Relaxed structures: Na2H2OTe

A uniaxial stress strained Na2H2OTe along [010]. Positive strain is tensile. Indices refer to the conventional cell of the ordered crystal (Pm). The atoms and the rest of the lattice relaxed, so that the only stress is the imposed one.

Na2H2OTe (Pm), -1% uniaxial strain along [010], relaxed in PBEsol (VASP):
{"group": "Pm", "cell": {"a": 4.559, "b": 4.636, "c": 4.988, "beta": 90.33}, "sites": [["H", "1a", 0.2255, 0, 0.3723], ["H", "1b", 0.3492, 0.5, 0.6321], ["Na", "1a", 0.3606, 0, 0.8835], ["Na", "1b", 0.8549, 0.5, 0.9058], ["O", "1b", 0.3548, 0.5, 0.8285], ["Te", "1a", 0.855, 0, 0.3779]]}

Na2H2OTe (Pm), -2% uniaxial strain along [010], relaxed in PBEsol (VASP):
{"group": "Pm", "cell": {"a": 4.582, "b": 4.589, "c": 4.987, "beta": 90.39}, "sites": [["H", "1a", 0.2242, 0, 0.3749], ["H", "1b", 0.3491, 0.5, 0.6311], ["Na", "1a", 0.3608, 0, 0.8886], ["Na", "1b", 0.8552, 0.5, 0.8989], ["O", "1b", 0.3552, 0.5, 0.8276], ["Te", "1a", 0.8556, 0, 0.3789]]}

Na2H2OTe (Pm), -3% uniaxial strain along [010], relaxed in PBEsol (VASP):
{"group": "Pm", "cell": {"a": 4.599, "b": 4.542, "c": 4.994, "beta": 90.43}, "sites": [["H", "1a", 0.2232, 0, 0.3764], ["H", "1b", 0.3489, 0.5, 0.6304], ["Na", "1a", 0.3608, 0, 0.8924], ["Na", "1b", 0.8555, 0.5, 0.8947], ["O", "1b", 0.3555, 0.5, 0.8266], ["Te", "1a", 0.8561, 0, 0.3794]]}

Na2H2OTe (Pm), -3% uniaxial strain along [010], other dimensions held, relaxed in PBEsol (VASP):
{"group": "Pm", "cell": {"a": 4.539, "b": 4.542, "c": 4.989, "beta": 90.29}, "sites": [["H", "1a", 0.2271, 0, 0.3748], ["H", "1b", 0.3487, 0.5, 0.6293], ["Na", "1a", 0.3602, 0, 0.8898], ["Na", "1b", 0.8545, 0.5, 0.901], ["O", "1b", 0.3544, 0.5, 0.8257], ["Te", "1a", 0.855, 0, 0.3794]]}
